Relaxed structures from a DFT study of interstitial Cl in TiO2 (I41/amd)

They can include metastable forms and reference structures, such as a clean host or a free molecule. Learned potentials proposed many of the starting structures, and made any amorphous part.

A periodic cell (ClO48Ti24, charge +5), relaxed in DD-RSH-CAM:
73
Lattice="0 0 9.58 -7.5551 7.5551 0 -9.4438 -1.8888 4.79" pbc="T T T"
Ti -3.8 2.835 1.118
Ti -7.538 6.351 1.182
O -5.691 2.773 1.572
O -9.419 6.56 1.655
O -7.586 2.717 3.109
O -3.852 2.886 3.119
O -11.394 6.557 3.135
O -7.483 6.76 3.245
Ti -5.725 2.734 3.546
Ti -9.479 2.936 3.505
Ti -5.686 -1 3.584
Ti -9.657 6.596 3.558
O -2.077 0.959 3.926
O -9.404 4.731 3.928
O -5.671 0.912 3.983
O -5.716 4.641 3.969
O -13.203 4.706 3.979
O -9.467 0.715 4.177
O -5.754 -0.967 5.515
O -13.205 2.817 5.503
O -5.672 2.835 5.526
O -9.446 2.911 5.498
O -9.483 6.631 5.492
Ti -5.68 0.915 5.906
Ti -2.03 0.995 5.885
Ti -9.48 1.189 5.936
Ti -13.179 4.686 5.911
Ti -5.636 4.668 5.971
Ti -9.446 4.831 5.961
O -3.824 0.939 6.352
O -11.325 1.019 6.436
O -7.567 1.089 6.376
O -15.105 4.567 6.401
O -11.313 4.741 6.361
O -7.532 4.826 6.389
O -9.411 -0.944 6.516
O -5.641 0.902 7.92
O -1.919 0.927 7.857
O -13.157 4.704 7.918
O -9.406 4.805 7.902
O -5.667 4.776 7.913
Cl -9.253 -0.942 8.002
O -9.383 0.828 8.013
O -7.764 -0.936 8.298
Ti -7.379 1.228 8.268
Ti -14.902 4.447 8.311
Ti -11.263 4.737 8.346
Ti -7.525 4.8 8.289
Ti -3.757 0.944 8.362
Ti -11.549 1.029 8.356
O -7.541 2.938 8.723
O -11.279 2.846 8.757
O -3.8 2.826 8.758
O -11.316 6.611 8.777
O -7.551 6.773 8.96
O -7.511 0.877 10.166
O -15.025 4.809 10.183
O -3.707 0.945 10.302
O -11.406 0.956 10.294
O -7.578 4.646 10.342
O -11.304 4.718 10.301
Ti -11.335 2.851 10.728
Ti -11.308 6.604 10.688
Ti -7.447 -0.973 10.824
Ti -7.556 2.72 10.773
O -9.462 -0.917 11.08
O -5.635 -0.92 11.135
O -9.446 2.781 11.167
O -13.222 2.853 11.161
O -7.554 -0.995 12.64
O -11.316 2.8 12.71
Ti -9.521 -0.946 12.889
Ti -13.205 2.813 13.127

A periodic cell (ClO48Ti24, charge +4, net moment 1 μB), relaxed in DD-RSH-CAM:
73
Lattice="0 0 9.58 -7.5551 7.5551 0 -9.4438 -1.8888 4.79" pbc="T T T"
Ti -3.871 2.813 1.177
Ti -7.721 6.45 1.212
O -5.695 2.84 1.632
O -9.478 6.657 1.589
O -7.536 6.548 3.127
O -11.317 6.618 3.142
O -7.572 2.784 3.164
O -3.79 2.826 3.164
Ti -5.621 -0.94 3.493
Ti -5.684 2.833 3.579
Ti -9.46 2.864 3.565
Ti -9.446 6.62 3.599
O -5.613 0.918 4.031
O -1.842 0.964 3.995
O -9.432 4.725 4.006
O -5.67 4.707 4.018
O -13.164 4.773 4.042
O -9.51 0.889 4.073
O -9.437 6.632 5.528
O -13.252 2.829 5.558
O -5.714 2.846 5.574
O -9.415 2.877 5.565
O -5.742 -0.924 5.702
Cl -7.625 -0.887 5.795
O -9.299 -0.918 5.852
Ti -1.86 0.978 5.924
Ti -9.679 1.138 5.987
Ti -5.46 1.057 5.962
Ti -13.044 4.607 5.98
Ti -5.646 4.726 5.999
Ti -9.383 4.789 5.981
O -7.569 0.676 6.143
O -15.117 4.789 6.262
O -11.406 0.965 6.39
O -3.727 0.965 6.377
O -11.283 4.731 6.393
O -7.543 4.761 6.423
O -9.395 1.046 7.878
O -5.73 1.014 7.866
O -1.913 0.953 7.937
O -13.243 4.682 7.904
O -5.668 4.778 7.949
O -9.437 4.765 7.951
Ti -11.381 0.98 8.401
Ti -3.784 0.968 8.395
Ti -15.099 4.693 8.44
Ti -11.318 4.729 8.392
Ti -7.553 4.741 8.36
Ti -7.571 0.984 8.491
O -7.559 -0.94 8.779
O -11.333 2.85 8.802
O -7.546 2.87 8.809
O -3.81 2.853 8.798
O -11.374 6.629 8.788
O -7.594 6.691 8.874
O -7.571 0.949 10.332
O -11.338 0.962 10.325
O -3.815 0.958 10.317
O -15.104 4.724 10.326
O -11.332 4.737 10.331
O -7.566 4.699 10.368
Ti -11.349 6.608 10.726
Ti -7.529 -0.968 10.752
Ti -7.589 2.826 10.799
Ti -11.342 2.853 10.771
O -9.453 -0.929 11.176
O -5.655 -0.933 11.176
O -13.225 2.843 11.199
O -9.453 2.843 11.206
O -7.551 -0.939 12.656
O -11.337 2.835 12.737
Ti -9.493 -0.926 13.03
Ti -13.221 2.849 13.148

A periodic cell (ClO48Ti24, charge +3), relaxed in DD-RSH-CAM:
73
Lattice="0 0 9.58 -7.5551 7.5551 0 -9.4438 -1.8888 4.79" pbc="T T T"
Ti -3.876 2.828 1.169
Ti -7.603 6.387 1.234
O -5.697 2.852 1.623
O -9.441 6.651 1.599
O -11.317 6.616 3.139
O -7.578 2.792 3.157
O -3.79 2.844 3.164
O -7.552 6.563 3.159
Ti -5.624 -0.946 3.548
Ti -9.467 2.882 3.547
Ti -5.684 2.838 3.586
Ti -9.441 6.633 3.572
O -5.596 0.944 3.994
O -1.844 0.976 4.002
O -13.215 4.74 4.026
O -9.444 4.742 3.993
O -5.672 4.712 4.018
O -9.536 0.907 4.075
O -13.198 2.819 5.538
O -9.45 6.647 5.533
O -5.582 -0.922 5.59
O -5.699 2.835 5.557
O -9.461 2.919 5.554
O -9.338 -0.885 5.861
Cl -7.73 -0.753 5.944
Ti -5.437 1 5.925
Ti -1.845 0.982 5.938
O -7.595 0.843 6.034
Ti -9.705 1.205 5.974
Ti -13.142 4.637 5.975
Ti -5.661 4.714 5.991
Ti -9.436 4.823 5.984
O -11.414 0.965 6.391
O -3.708 1.005 6.387
O -15.119 4.593 6.373
O -11.313 4.719 6.407
O -7.559 4.753 6.418
O -5.738 0.953 7.836
O -9.386 1.036 7.859
O -13.225 4.72 7.926
O -9.439 4.783 7.947
O -5.677 4.754 7.946
O -1.899 0.94 7.951
Ti -7.562 4.729 8.341
Ti -11.382 0.979 8.401
Ti -3.777 0.956 8.398
Ti -15.096 4.684 8.383
Ti -11.334 4.74 8.374
Ti -7.559 0.969 8.489
O -7.563 -0.957 8.816
O -7.542 2.849 8.795
O -3.831 2.836 8.79
O -11.33 2.851 8.795
O -11.358 6.629 8.793
O -7.548 6.683 8.9
O -7.558 0.939 10.325
O -11.326 0.965 10.323
O -3.806 0.956 10.321
O -15.1 4.706 10.345
O -11.319 4.736 10.337
O -7.625 4.66 10.355
Ti -11.314 6.606 10.748
Ti -7.487 -1.016 10.764
Ti -7.59 2.798 10.796
Ti -11.355 2.864 10.764
O -5.646 -0.95 11.185
O -9.438 -0.939 11.201
O -13.227 2.827 11.19
O -9.457 2.827 11.202
O -7.543 -0.926 12.698
O -11.345 2.846 12.728
Ti -9.471 -0.931 13.046
Ti -13.23 2.845 13.148

A periodic cell (ClO48Ti24, charge +2, net moment 1 μB), relaxed in DD-RSH-CAM:
73
Lattice="0 0 9.58 -7.5551 7.5551 0 -9.4438 -1.8888 4.79" pbc="T T T"
Ti -7.308 6.654 1.144
Ti -3.762 2.884 1.204
O -9.461 6.661 1.366
O -5.642 2.761 1.633
O -7.56 2.846 3.13
O -11.299 6.633 3.091
O -7.594 6.572 3.066
O -3.769 2.865 3.169
Ti -5.702 -0.935 3.627
Ti -9.434 2.8 3.603
Ti -5.667 2.826 3.592
Ti -9.442 6.625 3.699
O -9.445 0.943 4.015
O -5.667 0.944 4.019
O -1.877 0.931 4.011
O -13.188 4.728 4.018
O -5.674 4.721 4.008
O -9.432 4.695 4.103
O -5.627 -0.936 5.547
O -9.426 -0.946 5.554
O -13.233 2.847 5.559
O -9.434 2.8 5.583
O -5.69 2.825 5.551
O -9.447 6.61 5.551
Ti -9.429 0.932 5.998
Ti -1.92 0.925 6.008
Ti -5.68 0.956 5.988
Ti -9.385 4.649 6.007
Ti -13.143 4.734 5.967
Ti -5.675 4.698 5.97
O -11.333 0.938 6.414
O -7.551 0.925 6.409
O -3.784 0.948 6.416
O -11.313 4.717 6.431
O -7.538 4.713 6.405
O -15.027 4.829 6.412
O -9.444 0.925 7.943
O -1.901 0.924 7.949
O -5.646 4.727 7.93
O -5.67 0.942 7.952
O -13.211 4.692 7.96
O -9.427 4.725 7.97
Ti -11.329 0.947 8.35
Ti -11.325 4.717 8.34
Ti -7.561 0.943 8.371
Ti -3.784 0.96 8.358
Ti -15.085 4.716 8.415
Ti -7.502 4.716 8.39
O -7.587 -0.956 8.814
O -11.28 2.831 8.846
O -7.572 2.821 8.8
O -3.765 2.84 8.811
O -11.357 6.601 8.839
O -7.528 6.616 8.791
O -11.373 0.898 10.349
O -7.566 0.941 10.339
O -3.811 0.986 10.347
O -15.104 4.72 10.343
O -7.223 4.718 10.292
O -11.728 4.704 10.388
Ti -7.641 -0.945 10.763
Ti -4.018 -0.774 10.762
Ti -11.408 2.674 10.795
Ti -7.465 2.782 10.753
Cl -9.605 5.008 10.96
O -9.464 -0.933 11.205
O -5.751 -0.84 11.208
O -13.24 2.747 11.199
O -9.461 2.811 11.168
O -11.329 2.82 12.731
O -7.567 -0.963 12.759
Ti -9.452 -0.95 13.173
Ti -13.223 2.828 13.17

A periodic cell (ClO48Ti24, charge +1), relaxed in DD-RSH-CAM:
73
Lattice="0 0 9.58 -7.5551 7.5551 0 -9.4438 -1.8888 4.79" pbc="T T T"
Ti -3.767 2.835 1.205
Ti -7.33 6.657 1.154
O -9.448 7.021 1.509
O -5.647 2.751 1.646
O -7.568 2.813 3.137
O -11.327 6.591 3.114
O -7.564 6.585 3.118
O -3.77 2.825 3.169
Ti -5.68 -0.962 3.625
Ti -9.444 2.825 3.605
Ti -5.669 2.802 3.589
Ti -9.447 6.618 3.705
O -9.458 0.944 3.994
O -5.67 0.926 4.019
O -1.891 0.927 4.038
O -13.203 4.703 4.007
O -5.667 4.702 4.009
O -9.439 4.689 4.129
O -5.637 -0.957 5.543
O -9.327 -0.933 5.535
O -5.692 2.808 5.55
O -13.226 2.814 5.557
O -9.446 2.795 5.577
O -9.449 6.613 5.566
Ti -9.427 0.935 5.987
Ti -5.676 0.941 5.988
Ti -1.919 0.976 6.007
Ti -13.137 4.701 5.965
Ti -9.419 4.671 6.039
Ti -5.681 4.686 5.976
O -11.334 0.883 6.4
O -7.547 0.939 6.408
O -3.782 0.956 6.412
O -11.324 4.706 6.408
O -7.548 4.703 6.408
O -15.053 4.79 6.395
O -9.443 0.888 7.929
O -5.67 0.916 7.947
O -13.235 4.684 7.921
O -5.651 4.71 7.926
O -1.896 0.936 7.957
O -9.44 4.699 7.996
Ti -11.327 0.929 8.365
Ti -7.564 0.931 8.37
Ti -3.786 0.939 8.37
Ti -15.106 4.698 8.421
Ti -11.372 4.679 8.395
Ti -7.514 4.685 8.388
O -7.565 -0.966 8.817
O -11.281 2.791 8.772
O -7.584 2.792 8.775
O -3.757 2.821 8.81
O -11.321 6.602 8.829
O -7.57 6.601 8.826
O -11.325 0.937 10.345
O -7.6 0.937 10.343
O -3.897 0.953 10.331
O -11.735 4.641 10.252
O -7.165 4.648 10.255
O -15.119 4.701 10.342
Ti -11.558 6.683 10.736
Ti -7.637 -0.942 10.762
Ti -11.415 2.823 10.75
Ti -7.481 2.816 10.752
Cl -9.45 5.341 11.077
O -9.46 -0.944 11.203
O -5.734 -0.88 11.195
O -13.245 2.723 11.206
O -9.442 3.04 11.159
O -7.565 -0.979 12.744
O -11.326 2.825 12.707
Ti -9.444 -0.945 13.173
Ti -13.22 2.8 13.164

A periodic cell (ClO48Ti24, net moment 1 μB), relaxed in DD-RSH-CAM:
73
Lattice="0 0 9.58 -7.5551 7.5551 0 -9.4438 -1.8888 4.79" pbc="T T T"
Ti -3.789 2.853 1.227
Ti -7.532 6.656 1.199
O -9.453 6.629 1.618
O -5.676 2.862 1.654
O -7.563 2.837 3.181
O -3.802 2.806 3.188
O -11.348 6.625 3.186
O -7.562 6.615 3.19
Ti -5.66 -0.918 3.615
Ti -9.444 2.822 3.596
Ti -5.669 2.837 3.615
Ti -9.462 6.626 3.582
O -9.414 0.958 4.045
O -5.657 0.966 4.046
O -1.893 0.965 4.024
O -13.239 4.744 4.039
O -9.449 4.721 4.041
O -5.681 4.731 4.046
O -9.47 2.831 5.522
O -9.463 6.635 5.505
O -9.522 -0.903 5.617
O -5.692 -0.924 5.582
O -5.678 2.848 5.582
O -13.229 2.863 5.583
Ti -9.46 0.969 6.014
Ti -5.678 0.967 6.012
Ti -1.902 0.952 6.03
Ti -9.457 4.713 5.969
Ti -5.676 4.74 5.995
Ti -13.23 4.752 5.996
O -7.579 0.949 6.433
O -3.788 0.931 6.449
O -7.56 4.747 6.441
O -11.349 4.768 6.437
O -11.346 1.001 6.455
O -15.11 4.756 6.461
O -5.699 1.014 7.945
O -9.475 3.853 7.852
O -9.456 0.995 7.995
O -1.905 1.019 7.994
O -13.249 4.679 7.976
O -5.659 4.691 7.973
Cl -9.442 5.954 8.195
Ti -11.358 0.917 8.403
Ti -7.571 0.923 8.399
Ti -3.839 0.971 8.422
Ti -11.442 4.614 8.408
Ti -7.465 4.612 8.408
Ti -15.155 4.727 8.412
O -7.548 -0.934 8.826
O -3.817 2.861 8.849
O -11.533 2.79 8.871
O -7.398 2.8 8.866
O -11.689 6.702 8.905
O -7.19 6.708 8.914
O -11.301 4.718 10.333
O -7.605 4.724 10.333
O -11.323 0.935 10.39
O -7.595 0.942 10.376
O -3.748 0.986 10.402
O -15.12 4.732 10.374
Ti -7.563 -0.924 10.811
Ti -11.356 2.824 10.808
Ti -7.559 2.839 10.812
Ti -11.372 6.642 10.776
O -5.678 -0.947 11.239
O -9.454 2.834 11.208
O -13.233 2.861 11.238
O -9.45 -0.987 11.252
O -7.537 -0.828 12.751
O -11.345 2.824 12.77
Ti -9.397 -0.923 13.21
Ti -13.209 2.848 13.209

A periodic cell (ClO48Ti24, charge -1), relaxed in DD-RSH-CAM:
73
Lattice="0 0 9.58 -7.5551 7.5551 0 -9.4438 -1.8888 4.79" pbc="T T T"
Ti -3.778 2.852 1.223
Ti -7.526 6.641 1.209
O -5.667 2.855 1.645
O -9.446 6.628 1.7
O -7.562 2.835 3.168
O -3.798 2.815 3.189
O -11.354 6.616 3.201
O -7.534 6.611 3.204
Ti -5.642 -0.928 3.623
Ti -9.465 2.817 3.567
Ti -5.676 2.846 3.612
Ti -9.432 6.596 3.615
O -9.394 0.934 4.029
O -1.9 0.949 4.038
O -5.653 0.971 4.048
O -13.251 4.74 4.034
O -9.445 4.703 4.009
O -5.676 4.727 4.047
O -9.484 2.797 5.469
O -9.55 -0.923 5.597
O -5.709 -0.925 5.584
O -13.218 2.867 5.586
O -5.707 2.853 5.583
O -9.462 6.613 5.563
Ti -9.471 0.948 5.996
Ti -1.913 0.928 6.037
Ti -5.694 0.967 6.005
Ti -9.459 4.648 5.995
Ti -13.224 4.746 6.029
Ti -5.685 4.74 6.024
O -7.593 0.942 6.425
O -3.812 0.912 6.442
O -11.345 1.006 6.449
O -11.334 4.837 6.429
O -7.574 4.822 6.433
O -15.104 4.767 6.466
O -9.468 3.867 7.713
O -5.718 1.058 7.941
O -1.916 1.105 7.949
O -9.462 0.928 7.987
O -13.216 4.643 7.958
O -5.688 4.662 7.958
Ti -11.35 0.909 8.418
Ti -7.59 0.933 8.4
Ti -3.857 0.968 8.413
Ti -11.278 4.623 8.371
Ti -7.627 4.636 8.372
Ti -15.095 4.721 8.416
Cl -9.445 6.096 8.515
O -7.518 -0.934 8.823
O -4.21 -0.838 8.9
O -11.457 2.795 8.867
O -7.478 2.811 8.864
O -3.843 2.863 8.857
O -7.112 6.702 8.912
O -11.297 4.725 10.343
O -7.601 4.726 10.349
O -11.343 0.932 10.38
O -7.587 0.94 10.369
O -3.716 0.979 10.394
O -15.089 4.734 10.377
Ti -7.552 -0.926 10.804
Ti -11.362 2.831 10.798
Ti -7.556 2.852 10.8
Ti -11.366 6.629 10.779
O -9.438 -1.008 11.239
O -5.665 -0.939 11.243
O -9.456 2.823 11.184
O -13.241 2.863 11.231
O -7.529 -0.815 12.738
O -11.358 2.81 12.758
Ti -9.382 -0.941 13.188
Ti -13.266 2.853 13.201
